Relaxed structures: Te

In pure Te, a fraction x of the Te atoms was replaced by Se. Every composition used one cell of 8 atoms, and the atoms and the lattice relaxed.

Te (P4/mmm), relaxed in rev-vdW-DF2 (CP2K):
{"group": "P4/mmm", "cell": {"a": 3.217, "c": 3.222}, "sites": [["Te", "1b", 0, 0, 0.5]]}

Te5Se3 (I4/mmm), unstable to distortion according to a learned potential, relaxed in rev-vdW-DF2 (CP2K):
{"group": "I4/mmm", "cell": {"a": 8.672, "c": 6.284}, "sites": [["Se", "2b", 0, 0, 0.5], ["Se", "4c", 0, 0.5, 0], ["Te", "2a", 0, 0, 0], ["Te", "8h", 0.2474, 0.2474, 0.5]]}

TeSe (P4/mmm), relaxed in rev-vdW-DF2 (CP2K):
{"group": "P4/mmm", "cell": {"a": 4.241, "c": 3.135}, "sites": [["Se", "1b", 0, 0, 0.5], ["Te", "1d", 0.5, 0.5, 0.5]]}

TeSe3 (Cmmm), relaxed in rev-vdW-DF2 (CP2K):
{"group": "Cmmm", "cell": {"a": 5.911, "b": 8.225, "c": 4.181}, "sites": [["Se", "2d", 0, 0, 0.5], ["Se", "4i", 0, 0.2465, 0], ["Te", "2c", 0, 0.5, 0.5]]}
